NaZnBO3 (C2/c)

This crystal was modelled from NaMgBO3 (C2/c) by replacing Mg by Zn.

How was it computed?
The geometry is from r2SCAN (VASP, 520 eV cutoff) under symmetry constraints. Single-point runs followed with the hybrid HSE06@PBE (GPAW). Values from PBEsol (Quantum ESPRESSO) and the machine-learned potential SevenNet-l3i5+D3(BJ) follow a separate relaxation.

Computing times, on virtual CPUs of a shared Intel Xeon server
Method | k-points | One run
r2SCAN (VASP) | 6×6×5 | not given
PBEsol (Quantum ESPRESSO) | 6×6×5 | 3 min on 2 CPUs
LAK (VASP) | 6×6×5 | not given
HSE06@PBE (GPAW) | 4×4×3 | not given
SevenNet-l3i5+D3(BJ) | n/a | under 1 s on 1 CPU
One run is the wall time to compute the 12-atom cell from scratch, at fixed geometry with those k-points, plus any analysis of its bands, orbitals and charges, which differs between methods.

Where are the atoms?
{"space_group": "C2/c (No. 15)", "abc_angstrom": [5.021, 8.818, 5.581], "angles": [90, 102.98, 90], "sites": [["B", "4e", 0, 0.6708, 0.25], ["O", "8f", 0.2827, 0.0942, 0.3056], ["O", "4e", 0, 0.1722, 0.75], ["Na", "4e", 0, 0.3366, 0.25], ["Zn", "4a", 0, 0, 0]]}

Na has 8 O at 2.51 to 2.57 Å; Zn has 6 O at 2.06 to 2.14 Å; B has 3 O at 1.38 Å.

What is known of its stability?
At 0 K, SevenNet-l3i5+D3(BJ) finds it unstable, with imaginary vibration at the zone centre (down to 53i cm⁻¹).

What does the calculation predict?
Property | r2SCAN | HSE06@PBE | PBEsol | SevenNet-l3i5+D3(BJ)
Band gap (eV) | 3.76 | 4.93 | 3.00 | n/a
Formation energy (eV/atom) | −2.125 | n/a | −1.941 | −1.948
Volume per atom (Å³) | 10.03 | n/a | 10.08 | 10.20
Harmonic-mean electron mass (m_e) | 0.457 | n/a | 0.451 | n/a
Harmonic-mean hole mass (m_e) | 1.39 | n/a | 1.38 | n/a

In r2SCAN the gap is direct; the valence edge is mainly O p; the conduction edge is mainly O s and Zn s.